Relaxed structures: Cs2TiBrICl4

Films of Cs2TiBrICl4 with (100) faces were cut to different thicknesses. Each has the bulk's composition, and bare surfaces. Indices refer to the conventional cell of the ordered crystal (I4mm). The in-plane lattice was held at the bulk's, and all atoms relaxed.

The (100) surface of Cs2TiBrICl4 (I4mm), 3.7 Å film, relaxed in LDA:
9
Lattice="7.3931 0 0 0 9.6277 0 0 0 16.2754" pbc="T T F"
Cl 2.047 4.834 6.512
Cl 5.346 4.834 6.512
I 3.697 2.092 8.138
Cs 0 2.736 8.138
Ti 3.697 4.878 8.138
Cs 0 6.932 8.138
Br 3.697 7.352 8.138
Cl 2.047 4.834 9.763
Cl 5.346 4.834 9.763

The (100) surface of Cs2TiBrICl4 (I4mm), 7.4 Å film, relaxed in LDA:
18
Lattice="7.3931 0 0 0 9.6277 0 0 0 19.9718" pbc="T T F"
Cl 1.971 4.892 6.572
Cl 5.422 4.892 6.572
I 3.697 2.118 7.906
Ti 3.697 4.875 8.046
Br 3.697 7.35 8.137
Cs 0 2.555 8.325
Cs 0 7.083 8.368
Cl 2.117 4.78 9.816
Cl 5.276 4.78 9.816
Cl 1.58 9.594 10.155
Cl 5.813 9.594 10.155
Cs 3.697 2.269 11.603
Cs 3.697 7.369 11.647
Br 0 2.536 11.835
Ti 0 0.061 11.926
I 0 6.932 12.066
Cl 1.725 0.078 13.4
Cl 5.668 0.078 13.4

The (100) surface of Cs2TiBrICl4 (I4mm), 11.1 Å film, relaxed in LDA:
27
Lattice="7.3931 0 0 0 9.6277 0 0 0 23.6681" pbc="T T F"
Cl 1.993 4.889 6.558
Cl 5.4 4.889 6.558
I 3.697 2.117 7.974
Ti 3.697 4.874 8.071
Cs 0 7.111 8.229
Br 3.697 7.349 8.199
Cs 0 2.586 8.297
Cl 2.099 4.776 9.806
Cl 5.294 4.776 9.806
Cl 1.633 0.007 10.19
Cl 5.76 0.007 10.19
Ti 0 0.052 11.834
Cs 3.697 2.416 11.834
Br 0 2.533 11.834
I 0 6.937 11.834
Cs 3.697 7.208 11.834
Cl 1.633 0.007 13.478
Cl 5.76 0.007 13.478
Cl 2.099 4.776 13.862
Cl 5.294 4.776 13.862
Cs 0 2.586 15.371
Cs 0 7.111 15.439
Br 3.697 7.349 15.469
Ti 3.697 4.874 15.597
I 3.697 2.117 15.694
Cl 1.993 4.889 17.11
Cl 5.4 4.889 17.11

The (100) surface of Cs2TiBrICl4 (I4mm), 14.8 Å film, relaxed in LDA:
36
Lattice="7.3931 0 0 0 9.6277 0 0 0 27.3645" pbc="T T F"
Cl 1.986 4.9 6.562
Cl 5.407 4.9 6.562
I 3.697 2.128 7.953
Ti 3.697 4.886 8.062
Br 3.697 7.358 8.189
Cs 0 2.586 8.333
Cs 0 7.119 8.263
Cl 2.103 4.786 9.808
Cl 5.29 4.786 9.808
Cl 1.622 0.006 10.187
Cl 5.771 0.006 10.187
Cs 3.697 2.412 11.761
Cs 3.697 7.226 11.81
Ti 0 0.047 11.857
Br 0 2.526 11.885
I 0 6.933 11.874
Cl 1.649 9.615 13.468
Cl 5.744 9.615 13.468
Cl 2.048 4.802 13.896
Cl 5.345 4.802 13.896
I 3.697 2.119 15.49
Ti 3.697 4.86 15.508
Br 3.697 7.34 15.479
Cs 0 2.412 15.555
Cs 0 7.226 15.603
Cl 2.075 4.819 17.177
Cl 5.319 4.819 17.177
Cl 1.594 9.6 17.557
Cl 5.799 9.6 17.557
Cs 3.697 7.4 19.032
Cs 3.697 2.305 19.101
Br 0 2.545 19.176
Ti 0 0.072 19.303
I 0 6.942 19.411
Cl 1.71 0.086 20.803
Cl 5.683 0.086 20.803
